Relaxed structures: CuHg2AlS4

In CuHg2AlS4, every Hg atom was replaced by Mg, Zn or Cd. Each began in the structure of CuHg2AlS4, and the atoms and the lattice relaxed within its symmetry.

CuHg2AlS4 (I-4), relaxed in AM05 (Quantum ESPRESSO):
{"group": "I-4", "cell": {"a": 5.613, "c": 10.928}, "sites": [["Al", "2c", 0, 0.5, 0.25], ["Cu", "2a", 0, 0, 0], ["Hg", "2b", 0, 0, 0.5], ["Hg", "2d", 0, 0.5, 0.75], ["S", "8g", 0.2065, 0.2505, 0.1244]]}

CuHg2AlS4 (I-4), relaxed in r2SCAN+D4 (our DFT code):
{"group": "I-4", "cell": {"a": 5.629, "c": 10.886}, "sites": [["Al", "2c", 0, 0.5, 0.25], ["Cu", "2a", 0, 0, 0], ["Hg", "2b", 0, 0, 0.5], ["Hg", "2d", 0, 0.5, 0.75], ["S", "8g", 0.2057, 0.2528, 0.1254]]}

CuHg2AlS4 (I-4), relaxed in B3PW91 (VASP):
{"group": "I-4", "cell": {"a": 5.652, "c": 11.09}, "sites": [["Al", "2c", 0, 0.5, 0.25], ["Cu", "2a", 0, 0, 0], ["Hg", "2b", 0, 0, 0.5], ["Hg", "2d", 0, 0.5, 0.75], ["S", "8g", 0.2085, 0.2559, 0.1269]]}

CuHg2AlS4 (I-4), relaxed in rev-vdW-DF2 (CP2K):
{"group": "I-4", "cell": {"a": 5.695, "c": 11.022}, "sites": [["Al", "2c", 0, 0.5, 0.25], ["Cu", "2a", 0, 0, 0], ["Hg", "2b", 0, 0, 0.5], ["Hg", "2d", 0, 0.5, 0.75], ["S", "8g", 0.2037, 0.2535, 0.1256]]}

CuMg2AlS4 (I-4), relaxed in PBEsol (our DFT code):
{"group": "I-4", "cell": {"a": 5.467, "c": 10.813}, "sites": [["Al", "2c", 0, 0.5, 0.25], ["Cu", "2a", 0, 0, 0], ["Mg", "2b", 0, 0, 0.5], ["Mg", "2d", 0, 0.5, 0.75], ["S", "8g", 0.2244, 0.2533, 0.1255]]}

CuMg2AlS4 (I-4), relaxed in r2SCAN (our DFT code):
{"group": "I-4", "cell": {"a": 5.482, "c": 10.882}, "sites": [["Al", "2c", 0, 0.5, 0.25], ["Cu", "2a", 0, 0, 0], ["Mg", "2b", 0, 0, 0.5], ["Mg", "2d", 0, 0.5, 0.75], ["S", "8g", 0.2266, 0.256, 0.1267]]}

CuMg2AlS4 (I-4), relaxed in AM05 (Quantum ESPRESSO):
{"group": "I-4", "cell": {"a": 5.476, "c": 10.835}, "sites": [["Al", "2c", 0, 0.5, 0.25], ["Cu", "2a", 0, 0, 0], ["Mg", "2b", 0, 0, 0.5], ["Mg", "2d", 0, 0.5, 0.75], ["S", "8g", 0.2242, 0.2535, 0.1256]]}

CuMg2AlS4 (I-4), relaxed in r2SCAN+D4 (our DFT code):
{"group": "I-4", "cell": {"a": 5.463, "c": 10.84}, "sites": [["Al", "2c", 0, 0.5, 0.25], ["Cu", "2a", 0, 0, 0], ["Mg", "2b", 0, 0, 0.5], ["Mg", "2d", 0, 0.5, 0.75], ["S", "8g", 0.2268, 0.2557, 0.1266]]}

CuMg2AlS4 (I-4), relaxed in B3PW91 (VASP):
{"group": "I-4", "cell": {"a": 5.497, "c": 10.95}, "sites": [["Al", "2c", 0, 0.5, 0.25], ["Cu", "2a", 0, 0, 0], ["Mg", "2b", 0, 0, 0.5], ["Mg", "2d", 0, 0.5, 0.75], ["S", "8g", 0.2284, 0.2584, 0.1278]]}

CuZn2AlS4 (I-4), relaxed in PBEsol (our DFT code):
{"group": "I-4", "cell": {"a": 5.302, "c": 10.599}, "sites": [["Al", "2c", 0, 0.5, 0.25], ["Cu", "2a", 0, 0, 0], ["S", "8g", 0.2417, 0.2512, 0.1245], ["Zn", "2b", 0, 0, 0.5], ["Zn", "2d", 0, 0.5, 0.75]]}

CuZn2AlS4 (I-4), relaxed in r2SCAN (our DFT code):
{"group": "I-4", "cell": {"a": 5.331, "c": 10.666}, "sites": [["Al", "2c", 0, 0.5, 0.25], ["Cu", "2a", 0, 0, 0], ["S", "8g", 0.2415, 0.2538, 0.1257], ["Zn", "2b", 0, 0, 0.5], ["Zn", "2d", 0, 0.5, 0.75]]}

CuZn2AlS4 (I-4), relaxed in AM05 (Quantum ESPRESSO):
{"group": "I-4", "cell": {"a": 5.305, "c": 10.607}, "sites": [["Al", "2c", 0, 0.5, 0.25], ["Cu", "2a", 0, 0, 0], ["S", "8g", 0.2416, 0.2512, 0.1246], ["Zn", "2b", 0, 0, 0.5], ["Zn", "2d", 0, 0.5, 0.75]]}

CuZn2AlS4 (I-4), relaxed in r2SCAN+D4 (our DFT code):
{"group": "I-4", "cell": {"a": 5.312, "c": 10.625}, "sites": [["Al", "2c", 0, 0.5, 0.25], ["Cu", "2a", 0, 0, 0], ["S", "8g", 0.2416, 0.2535, 0.1256], ["Zn", "2b", 0, 0, 0.5], ["Zn", "2d", 0, 0.5, 0.75]]}

CuZn2AlS4 (I-4), relaxed in B3PW91 (VASP):
{"group": "I-4", "cell": {"a": 5.367, "c": 10.754}, "sites": [["Al", "2c", 0, 0.5, 0.25], ["Cu", "2a", 0, 0, 0], ["S", "8g", 0.2413, 0.2562, 0.1268], ["Zn", "2b", 0, 0, 0.5], ["Zn", "2d", 0, 0.5, 0.75]]}

CuCd2AlS4 (I-4), relaxed in PBEsol (our DFT code):
{"group": "I-4", "cell": {"a": 5.565, "c": 10.893}, "sites": [["Al", "2c", 0, 0.5, 0.25], ["Cd", "2b", 0, 0, 0.5], ["Cd", "2d", 0, 0.5, 0.75], ["Cu", "2a", 0, 0, 0], ["S", "8g", 0.2118, 0.2517, 0.1249]]}

CuCd2AlS4 (I-4), relaxed in r2SCAN (our DFT code):
{"group": "I-4", "cell": {"a": 5.611, "c": 10.956}, "sites": [["Al", "2c", 0, 0.5, 0.25], ["Cd", "2b", 0, 0, 0.5], ["Cd", "2d", 0, 0.5, 0.75], ["Cu", "2a", 0, 0, 0], ["S", "8g", 0.2109, 0.2545, 0.1262]]}

CuCd2AlS4 (I-4), relaxed in AM05 (Quantum ESPRESSO):
{"group": "I-4", "cell": {"a": 5.581, "c": 10.928}, "sites": [["Al", "2c", 0, 0.5, 0.25], ["Cd", "2b", 0, 0, 0.5], ["Cd", "2d", 0, 0.5, 0.75], ["Cu", "2a", 0, 0, 0], ["S", "8g", 0.211, 0.2518, 0.125]]}

CuCd2AlS4 (I-4), relaxed in r2SCAN+D4 (our DFT code):
{"group": "I-4", "cell": {"a": 5.592, "c": 10.904}, "sites": [["Al", "2c", 0, 0.5, 0.25], ["Cd", "2b", 0, 0, 0.5], ["Cd", "2d", 0, 0.5, 0.75], ["Cu", "2a", 0, 0, 0], ["S", "8g", 0.2109, 0.2542, 0.126]]}

CuCd2AlS4 (I-4), relaxed in B3PW91 (VASP):
{"group": "I-4", "cell": {"a": 5.629, "c": 11.083}, "sites": [["Al", "2c", 0, 0.5, 0.25], ["Cd", "2b", 0, 0, 0.5], ["Cd", "2d", 0, 0.5, 0.75], ["Cu", "2a", 0, 0, 0], ["S", "8g", 0.2126, 0.2571, 0.1274]]}

CuCd2AlS4 (I-4), relaxed in rev-vdW-DF2 (CP2K):
{"group": "I-4", "cell": {"a": 5.655, "c": 11.05}, "sites": [["Al", "2c", 0, 0.5, 0.25], ["Cd", "2b", 0, 0, 0.5], ["Cd", "2d", 0, 0.5, 0.75], ["Cu", "2a", 0, 0, 0], ["S", "8g", 0.209, 0.2548, 0.1262]]}

CuCd2AlS4 (I-4), held on the lattice of CuHg2AlS4, relaxed in HSE06 (our DFT code):
{"group": "I-4", "cell": {"a": 5.634, "c": 11.072}, "sites": [["Al", "2c", 0, 0.5, 0.25], ["Cd", "2b", 0, 0, 0.5], ["Cd", "2d", 0, 0.5, 0.75], ["Cu", "2a", 0, 0, 0], ["S", "8g", 0.2137, 0.2573, 0.1275]]}

CuCd2AlS4 (I-4), held on the lattice of CuHg2AlS4, relaxed in PBEsol (our DFT code):
{"group": "I-4", "cell": {"a": 5.598, "c": 10.896}, "sites": [["Al", "2c", 0, 0.5, 0.25], ["Cd", "2b", 0, 0, 0.5], ["Cd", "2d", 0, 0.5, 0.75], ["Cu", "2a", 0, 0, 0], ["S", "8g", 0.2118, 0.252, 0.125]]}

CuCd2AlS4 (I-4), held on the lattice of CuHg2AlS4, relaxed in r2SCAN (our DFT code):
{"group": "I-4", "cell": {"a": 5.649, "c": 10.936}, "sites": [["Al", "2c", 0, 0.5, 0.25], ["Cd", "2b", 0, 0, 0.5], ["Cd", "2d", 0, 0.5, 0.75], ["Cu", "2a", 0, 0, 0], ["S", "8g", 0.2109, 0.2549, 0.1262]]}

CuCd2AlS4 (I-4), held on the lattice of CuHg2AlS4, relaxed in AM05 (Quantum ESPRESSO):
{"group": "I-4", "cell": {"a": 5.614, "c": 10.928}, "sites": [["Al", "2c", 0, 0.5, 0.25], ["Cd", "2b", 0, 0, 0.5], ["Cd", "2d", 0, 0.5, 0.75], ["Cu", "2a", 0, 0, 0], ["S", "8g", 0.211, 0.2521, 0.125]]}

CuCd2AlS4 (I-4), held on the lattice of CuHg2AlS4, relaxed in r2SCAN+D4 (our DFT code):
{"group": "I-4", "cell": {"a": 5.629, "c": 10.886}, "sites": [["Al", "2c", 0, 0.5, 0.25], ["Cd", "2b", 0, 0, 0.5], ["Cd", "2d", 0, 0.5, 0.75], ["Cu", "2a", 0, 0, 0], ["S", "8g", 0.211, 0.2546, 0.1261]]}

CuCd2AlS4 (I-4), held on the lattice of CuHg2AlS4, relaxed in B3PW91 (VASP):
{"group": "I-4", "cell": {"a": 5.652, "c": 11.089}, "sites": [["Al", "2c", 0, 0.5, 0.25], ["Cd", "2b", 0, 0, 0.5], ["Cd", "2d", 0, 0.5, 0.75], ["Cu", "2a", 0, 0, 0], ["S", "8g", 0.2127, 0.2574, 0.1275]]}
